C11H15AgCl2N2O2 (P1)

C11H15AgCl2N2O2 was built from C11H15AuCl2N2O2 (P1) by replacing Au by Ag. The last r2SCAN+D3(BJ) run on this cell left a force of 0.06 eV/Å, so it isn't at rest in the electronic state that this run found.

Method
r2SCAN+D3(BJ): meta-GGA DFT (our DFT code), gave the structure
G0W0@r2SCAN: many-body GW (VASP), at the r2SCAN+D3(BJ) geometry

Computing times, on virtual CPUs of a shared AMD EPYC server
Method | k-points | One run
r2SCAN+D3(BJ) (our DFT code) | 4×4×2 | 1.8 min on 1 CPU
r2SCAN+D3(BJ) (VASP) | 4×4×2 | not given
r2SCAN+D3(BJ)-ATM (our DFT code) | 4×4×2 | 56 s on 1 CPU
TASK (VASP) | 4×4×2 | not given
PBEsol0 (our DFT code) | 2×2×1 | 49 s on 1 CPU
HSE06+D3(BJ) (our DFT code) | 3×3×2 | 3.1 min on 1 CPU
G0W0@r2SCAN (VASP) | 3×2×2 | not given
evGW0@r2SCAN (VASP) | 2×2×2 | not given
One run is the wall time to compute the 33-atom cell from scratch, at fixed geometry with those k-points, plus any analysis of its bands, orbitals and charges, which differs between methods. Semilocal runs correct the energies, forces and stresses of HSE06+D3(BJ) (our DFT code) for a coarse k-mesh, and a single run's time leaves them out.

The G0W0@r2SCAN gap is rough, as its basis and k-mesh aren't fully converged. The formation energy's elemental references include diamond-cubic C.

Structure
The crystal is triclinic (P1). Its primitive cell in POSCAR format:
C11H15AgCl2N2O2
1.0
5.7896 0.0616 -0.1146
1.9133 5.9668 0.1053
1.7308 1.8959 9.4348
H C N O Cl Ag
15 11 2 2 2 1
Direct
0.3973 0.2059 0.4142
0.445 0.4903 0.0973
0.6589 0.585 0.854
0.5892 0.4139 0.6629
0.3062 0.1741 0.7178
0.6832 0.9985 0.2733
0.8675 0.1751 0.4779
0.7103 0.3711 0.3342
0.0239 0.6703 0.3022
0.6723 0.6778 0.4843
0.9523 0.4941 0.5496
0.8203 0.7658 0.5947
0.3594 0.8187 0.3239
0.2299 0.871 0.493
0.3342 0.5873 0.466
0.2625 0.2933 0.0314
0.4189 0.4283 0.0088
0.5377 0.4771 0.8745
0.4986 0.3852 0.7683
0.3394 0.251 0.7972
0.1357 0.2267 0.1736
0.8449 0.0186 0.3068
0.7392 0.1976 0.4016
0.994 0.777 0.3798
0.85 0.6733 0.51
0.2431 0.7655 0.4173
0.2241 0.2107 0.9264
0.977 0.1083 0.1763
0.1766 0.282 0.2778
0.5203 0.1676 0.4805
0.016 0.9219 0.7703
0.7278 0.7819 0.0759
0.9873 0.0082 0.9899

Properties
Method | Band gap (eV) | Formation energy (eV/atom) | Volume per atom (Å³) | Harmonic-mean hole mass (m_e)
r2SCAN+D3(BJ) | 0.90 | −0.244 | 9.83 | 3.59
G0W0@r2SCAN | 2.74 | n/a | n/a | n/a

In r2SCAN+D3(BJ) the gap is nearly direct; the valence edge is mainly O p and C p. The self-consistent evGW0@r2SCAN in the program VASP gives a band gap of 3.06 eV. The machine-learned potential MACE-MPA-0+D3(BJ) disagrees on the volume per atom, giving 10.57 Å³.